Relaxed structures: InGaAs2

Biaxial strain was applied to InGaAs2 in the (0001) plane. Positive strain is tensile. The atoms and the rest of the lattice relaxed, so that the only stress is the imposed one.

InGaAs2 (P3m1), -0.5% biaxial strain in the (0001) plane, relaxed in PBE (VASP):
{"group": "P3m1", "cell": {"a": 4.189, "c": 6.969}, "sites": [["As", "1a", 0, 0, 0.3613], ["As", "1b", "1/3", "2/3", 0.8899], ["Ga", "1a", 0, 0, 0.0034], ["In", "1b", "1/3", "2/3", 0.5054]]}

InGaAs2 (P3m1), -1% biaxial strain in the (0001) plane, relaxed in PBE (VASP):
{"group": "P3m1", "cell": {"a": 4.168, "c": 6.985}, "sites": [["As", "1a", 0, 0, 0.3606], ["As", "1b", "1/3", "2/3", 0.8896], ["Ga", "1a", 0, 0, 0.0037], ["In", "1b", "1/3", "2/3", 0.5062]]}

InGaAs2 (P3m1), -1.5% biaxial strain in the (0001) plane, relaxed in PBE (VASP):
{"group": "P3m1", "cell": {"a": 4.147, "c": 7.001}, "sites": [["As", "1a", 0, 0, 0.3599], ["As", "1b", "1/3", "2/3", 0.8892], ["Ga", "1a", 0, 0, 0.004], ["In", "1b", "1/3", "2/3", 0.5069]]}

InGaAs2 (P3m1), -1.5% biaxial strain in the (0001) plane, other dimensions held, relaxed in PBE (VASP):
{"group": "P3m1", "cell": {"a": 4.147, "c": 6.954}, "sites": [["As", "1a", 0, 0, 0.3602], ["As", "1b", "1/3", "2/3", 0.8897], ["Ga", "1a", 0, 0, 0.0035], ["In", "1b", "1/3", "2/3", 0.5065]]}
